Relaxed structures: TaMoTe4

One point defect at a time was put into TaMoTe4: Te vacancy (next to 3 Ta); Ta vacancy. The perfect cell has 24 atoms. Its lattice was held, and the atoms relaxed.

A neutral Te vacancy (next to 3 Ta) in TaMoTe4 (P-6m2), 24-atom cell, relaxed in rev-vdW-DF2 (VASP):
{"group": "P3m1", "cell": {"a": 7.211, "c": 13.894}, "sites": [["Mo", "1a", 0, 0, 0.5012], ["Mo", "3d", 0.5004, 0.0007, 0.5], ["Ta", "1c", "2/3", "1/3", 0.9992], ["Ta", "3d", 0.1449, 0.2897, 0.0017], ["Te", "1a", 0, 0, 0.8486], ["Te", "1c", "2/3", "1/3", 0.3709], ["Te", "1c", "2/3", "1/3", 0.6292], ["Te", "3d", 0.0034, 0.5017, 0.1305], ["Te", "3d", 0.0067, 0.5033, 0.8734], ["Te", "3d", 0.1661, 0.3323, 0.3716], ["Te", "3d", 0.1675, 0.335, 0.6285]]}

A neutral Ta vacancy in TaMoTe4 (P-6m2), 24-atom cell, relaxed in rev-vdW-DF2 (VASP):
{"group": "P-6m2", "cell": {"a": 7.211, "c": 13.894}, "sites": [["Mo", "1d", "1/3", "2/3", 0.5], ["Mo", "3k", 0.3341, 0.167, 0.5], ["Ta", "3j", 0.5099, 0.0198, 0], ["Te", "2g", 0, 0, 0.3719], ["Te", "2h", "1/3", "2/3", 0.1267], ["Te", "6n", 0.0005, 0.5002, 0.3712], ["Te", "6n", 0.3342, 0.1671, 0.1356]]}
